Relaxed structures: CoAsO3

In CoAsO3, every Co atom was replaced by Mn, Fe or Ni. Each began in the structure of CoAsO3, and the atoms and the lattice relaxed within its symmetry.

FeAsO3 (R3m), spin-polarized, not the ground state, relaxed in PBEsol (VASP):
{"group": "R3m", "cell": {"a": 5.549, "c": 7.364}, "sites": [["As", "3a", 0, 0, 0.6462], ["Fe", "3a", 0, 0, 0.0241], ["O", "9b", 0.0288, 0.5144, 0.4621]]}
